Relaxed structures: GdCo9Si2

In GdCo9Si2, one Co atom in 18 (12-fold site) was replaced by Ni or Pd. All runs used one cell of 24 atoms, in which the atoms and the lattice relaxed.

Ni substituting for Co (12-fold site) in GdCo9Si2 (I41/amd), 1 in 18, spin-polarized, relaxed in PBEsol:
{"group": "I-4m2", "cell": {"a": 9.535, "c": 6.19}, "sites": [["Co", "2d", 0, 0.5, 0.75], ["Co", "16j", 0.1239, 0.2938, 0.9408], ["Co", "16j", 0.1239, 0.2066, 0.309], ["Gd", "2a", 0, 0, 0], ["Gd", "2c", 0, 0.5, 0.25], ["Ni", "2b", 0, 0, 0.5], ["Si", "8i", 0, 0.2503, 0.6252]]}

Pd substituting for Co (12-fold site) in GdCo9Si2 (I41/amd), 1 in 18, spin-polarized, relaxed in PBEsol:
{"group": "I-4m2", "cell": {"a": 9.607, "c": 6.2}, "sites": [["Co", "2d", 0, 0.5, 0.75], ["Co", "16j", 0.1237, 0.2927, 0.9403], ["Co", "16j", 0.1251, 0.2091, 0.3085], ["Gd", "2a", 0, 0, 0], ["Gd", "2c", 0, 0.5, 0.25], ["Pd", "2b", 0, 0, 0.5], ["Si", "8i", 0, 0.2572, 0.6242]]}
